Monoclinic Ba2HFI2 from first principles

Ba2HFI2 was built from BaFBr (P4/nmm) by replacing Br by I, then making a 2 + 2 superlattice of F and H (100) planes.

How was it computed?
We optimised the atoms and lattice with plane-wave r2SCAN in VASP, keeping the symmetry. We then ran the hybrid HSE06@PBE (GPAW) on the result. For comparison we relaxed it with PBEsol (VASP).

Computing times, on virtual CPUs of a shared Intel Xeon server
Method | k-points | One run
r2SCAN (VASP) | 6×3×3 | not given
r2SCAN (GPAW) | 6×3×3 | 16 min on 8 CPUs
PBEsol (VASP) | 6×3×3 | not given
GLLB-SC (GPAW) | 6×3×3 | 2.8 min on 4 CPUs
HSE06@PBE (GPAW) | 3×2×2 | 2.3 min on 4 CPUs
One run is the wall time to compute the 12-atom cell from scratch, at fixed geometry with those k-points, plus any analysis of its bands, orbitals and charges, which differs between methods.

Spin-orbit coupling is left out of the properties listed below, though the crystal holds I. The formation energy's elemental references include the I2 molecule.

Where are the atoms?
{"space_group": "P21/m (No. 11)", "abc_angstrom": [7.896, 4.706, 9.422], "angles": [90, 90.03, 90], "sites": [["H", "2e", 0.0002, 0.75, 0.3736], ["F", "2e", 0.9998, 0.25, 0.1236], ["I", "2e", 0.662, 0.25, 0.377], ["I", "2e", 0.3465, 0.75, 0.1268], ["Ba", "2e", 0.1688, 0.25, 0.8767], ["Ba", "2e", 0.1699, 0.25, 0.3728]]}

What does the calculation predict?
Property | r2SCAN | HSE06@PBE | PBEsol
Band gap (eV) | 3.94 | 4.44 | 3.24
Formation energy (eV/atom) | −2.410 | n/a | −2.209
Volume per atom (Å³) | 29.18 | n/a | 27.54
Harmonic-mean electron mass (m_e) | 0.616 | n/a | 0.599
Harmonic-mean hole mass (m_e) | 1.40 | n/a | 1.26

In r2SCAN the gap is direct in this ordered cell; the valence edge is mainly I p and H s. GLLB-SC in the program GPAW disagrees on the band gap, giving 6.12 eV.

What is known of its stability?
At 0 K, the machine-learned potential PET-MAD-S 1.6 finds no imaginary vibration in a supercell of 48 atoms.